Relaxed structures: UCdO4

One point defect at a time was put into UCdO4: O vacancy (3-fold site); O interstitial. The perfect cell has 24 atoms. In each cell the atoms and the lattice relaxed.

UCdO4 (Cmmm), relaxed in PBEsol (our DFT code):
{"group": "Cmmm", "cell": {"a": 6.864, "b": 7.052, "c": 3.5}, "sites": [["Cd", "2a", 0, 0, 0], ["O", "4h", 0.2153, 0, 0.5], ["O", "4i", 0, 0.3216, 0], ["U", "2c", 0, 0.5, 0.5]]}

UCdO4 (Cmmm), relaxed in r2SCAN (VASP):
{"group": "Cmmm", "cell": {"a": 6.895, "b": 7.088, "c": 3.521}, "sites": [["Cd", "2a", 0, 0, 0], ["O", "4h", 0.2171, 0, 0.5], ["O", "4i", 0, 0.3212, 0], ["U", "2c", 0, 0.5, 0.5]]}

A neutral O vacancy (3-fold site) in UCdO4 (Cmmm), 24-atom cell, spin-polarized, relaxed in PBEsol (our DFT code):
{"group": "Fmm2", "cell": {"a": 6.994, "b": 14.036, "c": 13.765}, "sites": [["Cd", "8b", 0.25, 0.25, 0.0029], ["Cd", "8d", 0.247, 0, 0.7457], ["O", "4a", 0, 0, 0.1475], ["O", "4a", 0, 0, 0.3542], ["O", "4a", 0, 0, 0.6375], ["O", "8c", 0, 0.2424, 0.395], ["O", "8c", 0, 0.2466, 0.1105], ["O", "16e", 0.2389, 0.0896, 0.9943], ["O", "16e", 0.2391, 0.1589, 0.7537], ["U", "4a", 0, 0, 0.0025], ["U", "4a", 0, 0, 0.495], ["U", "8c", 0, 0.244, 0.2529]]}

A neutral O vacancy (3-fold site) in UCdO4 (Cmmm), 24-atom cell, spin-polarized, relaxed in r2SCAN (VASP):
{"group": "Fmm2", "cell": {"a": 7.063, "b": 14.007, "c": 13.862}, "sites": [["Cd", "8b", 0.25, 0.25, 0.0075], ["Cd", "8d", 0.2439, 0, 0.2345], ["O", "4a", 0, 0, 0.1383], ["O", "4a", 0, 0, 0.3474], ["O", "4a", 0, 0, 0.64], ["O", "8c", 0, 0.2417, 0.3969], ["O", "8c", 0, 0.2446, 0.1173], ["O", "16e", 0.2344, 0.1589, 0.7587], ["O", "16e", 0.2376, 0.0914, 0.9922], ["U", "4a", 0, 0, 0.4923], ["U", "4a", 0, 0, 0.9936], ["U", "8c", 0, 0.2418, 0.2575]]}

A neutral O interstitial in UCdO4 (Cmmm), 24-atom cell, relaxed in PBEsol (our DFT code):
25
Lattice="0.0006 -0.0913 7.0253 6.9757 0.0453 -3.5132 0.001 7.0027 3.4184" pbc="T T T"
O 5.469 0.072 -1.777
O 3.607 1.305 -0.031
Cd 6.871 0.081 0.093
O 1.418 0.614 1.319
U 3.504 0.026 1.736
O 5.499 0.026 1.736
U 0.037 3.461 1.682
O 2.004 3.551 1.679
O 5.043 3.657 1.694
O 6.967 2.288 3.335
Cd 6.871 -0.029 3.378
O 3.508 1.257 3.395
Cd 3.52 3.528 3.445
O 0.03 4.786 3.396
O 0.03 2.269 3.495
O 3.509 5.799 3.495
O 6.967 4.767 3.555
O 1.633 -0.02 5.249
U 3.538 -0.02 5.248
O 5.044 3.398 5.196
O 2.004 3.505 5.211
U 0.037 3.595 5.209
O 1.419 6.441 5.571
O 3.608 5.75 6.921
Cd 3.536 3.482 6.958

A neutral O interstitial in UCdO4 (Cmmm), 24-atom cell, relaxed in r2SCAN (VASP):
25
Lattice="0.0006 -0.0926 7.063 6.9976 0.0458 -3.5321 0.0008 7.0385 3.4359" pbc="T T T"
O 5.483 0.072 -1.787
O 3.623 1.313 -0.044
Cd 6.907 0.08 0.089
O 1.429 0.643 1.351
U 3.518 0.026 1.745
O 5.504 0.026 1.745
U 0.033 3.475 1.691
O 1.997 3.568 1.687
O 5.065 3.683 1.704
O 6.984 2.297 3.345
Cd 6.907 -0.029 3.401
O 3.518 1.263 3.402
O 0.024 4.811 3.406
O 0.024 2.28 3.521
Cd 3.527 3.545 3.463
O 3.518 5.828 3.524
O 6.985 4.793 3.581
O 5.065 3.407 5.222
O 1.998 3.523 5.239
U 0.033 3.616 5.236
O 1.644 -0.02 5.277
U 3.554 -0.02 5.277
O 1.43 6.448 5.576
Cd 3.545 3.499 6.995
O 3.624 5.778 6.97
